Relaxed structures: SnGeSi

One point defect at a time was put into SnGeSi: Si vacancy (next to 3 Ge and 1 Sn); Ge vacancy (next to 3 Si and 1 Sn); Cu interstitial. The perfect cell has 24 atoms. Its lattice was held, and the atoms relaxed.

SnGeSi (P3m1), relaxed in PBEsol (GPAW):
{"group": "P3m1", "cell": {"a": 4.163, "c": 10.225}, "sites": [["Ge", "1a", 0, 0, 0.156], ["Ge", "1c", "2/3", "1/3", 0.5094], ["Si", "1a", 0, 0, 0.9218], ["Si", "1b", "1/3", "2/3", 0.579], ["Sn", "1b", "1/3", "2/3", 0.8333], ["Sn", "1c", "2/3", "1/3", 0.2505]]}

A neutral Si vacancy (next to 3 Ge and 1 Sn) in SnGeSi (P3m1), 24-atom cell, relaxed in PBEsol (GPAW):
{"group": "P3m1", "cell": {"a": 8.325, "c": 10.225}, "sites": [["Ge", "1b", "1/3", "2/3", 0.8286], ["Ge", "1c", "2/3", "1/3", 0.4925], ["Ge", "3d", 0.162, 0.3239, 0.4667], ["Ge", "3d", 0.3207, 0.1603, 0.8538], ["Si", "1b", "1/3", "2/3", 0.0677], ["Si", "3d", 0.0022, 0.5011, 0.4167], ["Si", "3d", 0.3057, 0.1528, 0.092], ["Sn", "1a", 0, 0, 0.263], ["Sn", "1c", "2/3", "1/3", 0.7637], ["Sn", "3d", 0.1625, 0.3249, 0.7317], ["Sn", "3d", 0.5015, 0.0031, 0.1603]]}

A neutral Ge vacancy (next to 3 Si and 1 Sn) in SnGeSi (P3m1), 24-atom cell, relaxed in PBEsol (GPAW):
{"group": "P3m1", "cell": {"a": 8.325, "c": 10.225}, "sites": [["Ge", "1c", "2/3", "1/3", 0.8571], ["Ge", "3d", 0.0021, 0.5011, 0.5095], ["Ge", "3d", 0.1294, 0.2588, 0.8368], ["Si", "1b", "1/3", "2/3", 0.4239], ["Si", "1c", "2/3", "1/3", 0.0934], ["Si", "3d", 0.1635, 0.3271, 0.0735], ["Si", "3d", 0.3454, 0.1727, 0.44], ["Sn", "1a", 0, 0, 0.5285], ["Sn", "1b", "1/3", "2/3", 0.1618], ["Sn", "3d", 0.0175, 0.5088, 0.7736], ["Sn", "3d", 0.3263, 0.1632, 0.1814]]}

A neutral Cu interstitial in SnGeSi (P3m1), 24-atom cell, relaxed in PBEsol (GPAW):
{"group": "P3m1", "cell": {"a": 8.325, "c": 10.225}, "sites": [["Cu", "1b", "1/3", "2/3", 0.3404], ["Ge", "1b", "1/3", "2/3", 0.8489], ["Ge", "1c", "2/3", "1/3", 0.4938], ["Ge", "3d", 0.1663, 0.3326, 0.4976], ["Ge", "3d", 0.3344, 0.1672, 0.85], ["Si", "1a", 0, 0, 0.4296], ["Si", "1b", "1/3", "2/3", 0.0841], ["Si", "3d", 0.0046, 0.5023, 0.4276], ["Si", "3d", 0.3305, 0.1653, 0.0841], ["Sn", "1a", 0, 0, 0.1762], ["Sn", "1c", "2/3", "1/3", 0.754], ["Sn", "3d", 0.1664, 0.3328, 0.7566], ["Sn", "3d", 0.5013, 0.0027, 0.1719]]}
